Relaxed structures: K6Fe2O5

In K6Fe2O5, every K atom was replaced by Na, Rb or Tl. Each began in the structure of K6Fe2O5, and the atoms and the lattice relaxed within its symmetry.

K6Fe2O5 (Cm), spin-polarized, relaxed in r2SCAN (VASP):
{"group": "Cm", "cell": {"a": 6.908, "b": 11.311, "c": 6.622, "beta": 94.39}, "sites": [["Fe", "2a", 0.0608, 0.5, 0.8483], ["Fe", "2a", 0.1677, 0, 0.4912], ["K", "2a", 0.0153, 0, 0.9897], ["K", "2a", 0.2347, 0.5, 0.3271], ["K", "4b", 0.3707, 0.2064, 0.1511], ["K", "4b", 0.3734, 0.2435, 0.6581], ["O", "2a", 0.3005, 0, 0.7482], ["O", "4b", 0.0751, 0.1397, 0.3779], ["O", "4b", 0.1762, 0.3598, 0.9286]]}

K6Fe2O5 (Cm), spin-polarized, relaxed in PBEsol (Quantum ESPRESSO):
{"group": "Cm", "cell": {"a": 6.829, "b": 11.184, "c": 6.563, "beta": 94.68}, "sites": [["Fe", "2a", 0.0606, 0.5, 0.8483], ["Fe", "2a", 0.169, 0, 0.4905], ["K", "2a", 0.0139, 0, 0.9878], ["K", "2a", 0.233, 0.5, 0.334], ["K", "4b", 0.3711, 0.2055, 0.1517], ["K", "4b", 0.3734, 0.2431, 0.6575], ["O", "2a", 0.3018, 0, 0.7461], ["O", "4b", 0.0762, 0.14, 0.3783], ["O", "4b", 0.175, 0.3591, 0.927]]}

Na6Fe2O5 (Cm), spin-polarized, unstable to distortion according to a learned potential, relaxed in PBEsol (Quantum ESPRESSO):
{"group": "Cm", "cell": {"a": 6.079, "b": 10.427, "c": 6.129, "beta": 95.3}, "sites": [["Fe", "2a", 0.0786, 0.5, 0.13], ["Fe", "2a", 0.1593, 0, 0.5314], ["Na", "2a", 0.0376, 0, 0.0063], ["Na", "2a", 0.2055, 0.5, 0.6148], ["Na", "4b", 0.3503, 0.2201, 0.8375], ["Na", "4b", 0.4106, 0.24, 0.3263], ["O", "2a", 0.3721, 0, 0.3383], ["O", "4b", 0.0311, 0.1428, 0.6337], ["O", "4b", 0.1664, 0.3391, 0.0742]]}

Rb6Fe2O5 (Cm), spin-polarized, relaxed in r2SCAN (VASP):
{"group": "Cm", "cell": {"a": 7.195, "b": 11.743, "c": 6.944, "beta": 95.64}, "sites": [["Fe", "2a", 0.0583, 0.5, 0.8497], ["Fe", "2a", 0.1689, 0, 0.4903], ["O", "2a", 0.312, 0, 0.7317], ["O", "4b", 0.0779, 0.135, 0.3821], ["O", "4b", 0.1702, 0.3647, 0.93], ["Rb", "2a", 0.019, 0, 0.9815], ["Rb", "2a", 0.2319, 0.5, 0.3296], ["Rb", "4b", 0.3703, 0.2072, 0.1549], ["Rb", "4b", 0.3715, 0.2446, 0.6594]]}

Rb6Fe2O5 (Cm), spin-polarized, relaxed in PBEsol (Quantum ESPRESSO):
{"group": "Cm", "cell": {"a": 7.115, "b": 11.613, "c": 6.88, "beta": 95.83}, "sites": [["Fe", "2a", 0.0582, 0.5, 0.85], ["Fe", "2a", 0.1696, 0, 0.4897], ["O", "2a", 0.3144, 0, 0.7285], ["O", "4b", 0.0786, 0.1353, 0.3828], ["O", "4b", 0.1696, 0.3644, 0.9295], ["Rb", "2a", 0.0171, 0, 0.979], ["Rb", "2a", 0.2321, 0.5, 0.3334], ["Rb", "4b", 0.3705, 0.2434, 0.6595], ["Rb", "4b", 0.3706, 0.2065, 0.1559]]}

Tl6Fe2O5 (Cm), held on the lattice of K6Fe2O5, spin-polarized, relaxed in r2SCAN (VASP):
{"group": "Cm", "cell": {"a": 6.91, "b": 11.306, "c": 6.623, "beta": 94.42}, "sites": [["Fe", "2a", 0.0794, 0.5, 0.844], ["Fe", "2a", 0.1477, 0, 0.4845], ["O", "2a", 0.3555, 0, 0.6739], ["O", "4b", 0.0136, 0.1296, 0.3708], ["O", "4b", 0.2102, 0.3648, 0.9382], ["Tl", "2a", 0.0207, 0, 0.9816], ["Tl", "2a", 0.2045, 0.5, 0.3596], ["Tl", "4b", 0.3559, 0.2036, 0.165], ["Tl", "4b", 0.4013, 0.249, 0.672]]}

Tl6Fe2O5 (Cm), held on the lattice of K6Fe2O5, spin-polarized, relaxed in PBEsol (Quantum ESPRESSO):
{"group": "Cm", "cell": {"a": 6.825, "b": 11.186, "c": 6.566, "beta": 94.63}, "sites": [["Fe", "2a", 0.0744, 0.5, 0.847], ["Fe", "2a", 0.151, 0, 0.4842], ["O", "2a", 0.3525, 0, 0.6771], ["O", "4b", 0.0156, 0.127, 0.3701], ["O", "4b", 0.2079, 0.3666, 0.9376], ["Tl", "2a", 0.0237, 0, 0.9793], ["Tl", "2a", 0.1994, 0.5, 0.3616], ["Tl", "4b", 0.3565, 0.1988, 0.164], ["Tl", "4b", 0.4044, 0.2514, 0.6715]]}
